Computed properties of OsSnS (Pmn21)

OsSnS was derived from OsPbS (Pmn21; itself made from FeAs2 by substitution) by replacing Pb by Sn.

The geometry is from PBEsol (VASP, 500 eV cutoff) under symmetry constraints. Single-point runs followed with G0W0@LDA (ABINIT) and mBJ (VASP). Values from the machine-learned potential PET-OMAD-S follow a separate relaxation.

Computing times, on virtual CPUs of a shared server
Method | k-points | One run
PBEsol (VASP) | 9×5×4 | not given
mBJ (VASP) | 9×5×4 | not given
PBE0@PBE (GPAW) | 5×3×3 | 2.3 min on 2 CPUs
G0W0@LDA (ABINIT) | 4×2×2 | not given
PET-OMAD-S | n/a | under 1 s on 1 CPU
One run is the wall time to compute the 6-atom cell from scratch, at fixed geometry with those k-points, plus any analysis of its bands, orbitals and charges, which differs between methods.

The G0W0@LDA k-mesh misses a band edge, which was reached by a step of 0.38 eV along the PBEsol bands. Spin-orbit coupling is left out of the properties listed below, though the crystal holds Os. The formation energy's elemental references include the S8 molecule. In PBEsol, the conduction edge lies off the points of symmetry and was only roughly located, which at times puts the electron mass 10% or more off. In PBEsol, the valence edge lies off the points of symmetry and was only roughly located, which at times puts the hole mass 10% or more off.

Property | Method and value
Band gap (eV) | PBEsol gives 0.49, G0W0@LDA gives 0.80, mBJ gives 0.72
Formation energy (eV/atom) | PBEsol gives −0.233, PET-OMAD-S gives −0.200
Volume per atom (Å³) | PBEsol gives 17.88, PET-OMAD-S gives 17.78
Bulk modulus (GPa) | PBEsol gives 156, PET-OMAD-S gives 143
Harmonic-mean electron mass (m_e) | PBEsol gives 0.595, mBJ gives 0.631
Harmonic-mean hole mass (m_e) | PBEsol gives 1.25
Shear modulus (GPa) | PBEsol gives 99, PET-OMAD-S gives 94

In PBEsol the gap is indirect; the valence edge is mainly Os d; the conduction edge is mainly Os d. The hybrid PBE0@PBE in the program GPAW disagrees on the band gap, giving 1.55 eV.

At 0 K, PBEsol finds no imaginary vibration at the zone centre.

The crystal is orthorhombic (Pmn21). Its primitive cell in extended XYZ format, in Å:
6
Lattice="3.0556 0 0 0 5.6064 0 0 0 6.2624" pbc="T T T"
S 0 3.19 3.993
S 1.528 2.416 0.862
Os 0 3.937 6.258
Os 1.528 1.669 3.127
Sn 0 5.192 2.273
Sn 1.528 0.415 5.405